NdYV8B2 (P6/mmm)

The starting structure is that of Y4Co16B3C (P-6m2), with the Y on one of its sites replaced by Nd, Co replaced by V, and C replaced by B.

VASP relaxed the atoms and the lattice in PBE, with PBE PAW potentials (B, V_pv, Y_sv, Nd_3), a 520 eV cutoff, Gaussian smearing of 0.1 eV and 6×6×2 k-points along the computed cell's own vectors. The spins are collinear and spin–orbit coupling is left out, so no moment has an orbital part. An atom's moment is the part within a sphere round it, so the atoms' moments needn't add up to the cell's.

Computing times, on virtual CPUs of a shared Intel Xeon server
Method | k-points | Work | Runs | Total CPU time
PBE (VASP) | 6×6×2 | 1 cell of 24 atoms, relaxed | 2 | 2.2 h
A total includes any relaxation, mostly from another method's geometry, and further runs for band edges, spin states, other properties or references, whose cells and meshes can differ.

The 4f electrons of Nd are frozen in the core, as in Nd³⁺, so no computed moment includes theirs. By Hund's rules the free ion has 3.27 μB, from spin and orbit together, and a crystal's field can lower that. The PBE formation energy is against the pure elements, each relaxed by the same method, and has no fitted corrections. In a test on known compounds, such values lay typically 0.05 eV per atom from measured enthalpies, and over 0.18 in one case of ten.

The crystal is hexagonal (P6/mmm). Its 24-atom cell in extended XYZ format, in Å:
24
Lattice="5.4997 0 0 -2.7499 4.7629 0 0 0 14.0945" pbc="T T T"
B 0 3.175 0
B 2.75 1.588 7.047
B 2.75 1.588 0
B 0 3.175 7.047
V -1.375 2.381 8.601
V -1.375 2.381 1.554
V 1.375 2.381 8.601
V 1.375 2.381 1.554
V 2.75 0 8.601
V 2.75 0 1.554
V -1.375 2.381 5.493
V -1.375 2.381 12.54
V 1.375 2.381 5.493
V 1.375 2.381 12.54
V 2.75 0 5.493
V 2.75 0 12.54
V 0 3.175 10.571
V 0 3.175 3.524
V 2.75 1.588 10.571
V 2.75 1.588 3.524
Y 0 0 7.047
Y 0 0 0
Nd 0 0 10.571
Nd 0 0 3.524

Spin moments in μB, without the 4f electrons of Nd, in the same order of atoms:
PBE: 0.00 0.00 0.00 0.00 0.00 0.00 0.00 0.00 0.00 0.00 0.00 0.00 0.00 0.00 0.00 0.00 0.00 0.00 0.00 0.00 0.00 0.00 0.00 0.00

Property | Method and value
Net spin moment of the 24-atom cell, without the 4f electrons of Nd | PBE gives 0.01 μB
Formation energy | PBE gives 0.039 eV/atom
Volume | PBE gives 15.38 Å³ per atom

In PBE the state given has no atom with a moment of 0.1 μB or more, and no gap or one of under 0.1 eV. Its spins started with sizes of 2.5 μB on V. The crystal was relaxed from a start with parallel spins. No antiparallel start was tried, and one might keep its moments. The relaxation kept the symmetry of the atoms and their starting spins. Any distortions of under 0.02 Å were then averaged out. The crystal started in the space group P-6m2 and ended in P6/mmm.

As the formation energy is positive, the crystal is unstable against its elements in this method.